Computed properties of Ca2LuNi7P3 (I-4m2)

Ca2LuNi7P3 was built from Ca2ScPt7P3 (I-4m2) by replacing Sc by Lu, then replacing Pt by Ni.

Structure relaxed by PBEsol in a DFT program. Relaxed separately: the hybrid HSE06 and the machine-learned potential MACE-MPA-0.

Computing times, on virtual CPUs of a shared AMD EPYC server
Method | k-points | One run
PBEsol | 7×7×7 | 82 s on 1 CPU
r2SCAN | 7×7×7 | 89 s on 1 CPU
HSE06 | 7×7×7 | 67 s on 16 CPUs
MACE-MPA-0 | n/a | under 1 s on 1 CPU
PBEsol+DMFT (w2dynamics) | 10×10×10 | not given
One run is the wall time to compute the 13-atom cell from scratch, at fixed geometry with those k-points, plus any analysis of its bands, orbitals and charges, which differs between methods. DMFT's k-points and times are for primitive cells, which can have fewer atoms, and one run covers its bands and all the iterations of its loop.

The properties listed below are for a state with no moment on Ni. The formation energy's elemental references include orthorhombic P. HSE06 tends to make a metal's bands too wide and its moments too large, so a GGA is often nearer to measurement. The density of states is a broadened average over interpolated bands, and can be 20% or more from the value at the Fermi level itself.

The crystal is tetragonal (I-4m2). Its primitive cell in extended XYZ format, in Å:
13
Lattice="0 -3.8478 0 -3.8478 0 0 1.9239 -1.9239 -12.4835" pbc="T T T"
P 0 -1.924 -6.242
P -1.924 -1.924 -3.015
P 0 -3.848 -9.469
Ca -1.924 -1.924 -8.349
Ca 0 -3.848 -4.135
Lu 0 0 0
Ni -1.924 -1.924 0
Ni -1.924 -1.924 -5.242
Ni 0 -3.848 -7.241
Ni 0 -1.924 -10.638
Ni 0 -1.924 -1.845
Ni -1.924 -3.848 -10.623
Ni -1.924 -3.848 -1.861

Property | Method and value
Formation energy (eV/atom) | PBEsol gives −0.722, HSE06 gives −0.711, MACE-MPA-0 gives −0.700
Volume per atom (Å³) | PBEsol gives 14.22, HSE06 gives 14.53, MACE-MPA-0 gives 14.87
Bulk modulus (GPa) | PBEsol gives 136, MACE-MPA-0 gives 115
Density of states within 0.4 eV of E_F (states/eV per atom) | PBEsol gives 0.49, HSE06 gives 0.31

It has no band gap in PBEsol, and the states at the Fermi level are mainly Ni d. It has none in HSE06 either. Dynamical mean-field theory (PBEsol+DMFT in w2dynamics; U = 8.5 eV and J = 0.93 eV on Ni d; a static U of 2 eV on P p; no 4f states) describes the paramagnet at 600 K. Such results depend on U and J, and some true Mott insulators stay metals. The paramagnet is a Fermi liquid. It has a mass enhancement of 1.3 and no large unscreened d moment.

At 0 K, PBEsol finds no imaginary vibration at the zone centre, though MACE-MPA-0 finds it unstable, with imaginary vibration in a supercell of 52 atoms (down to 53i cm⁻¹).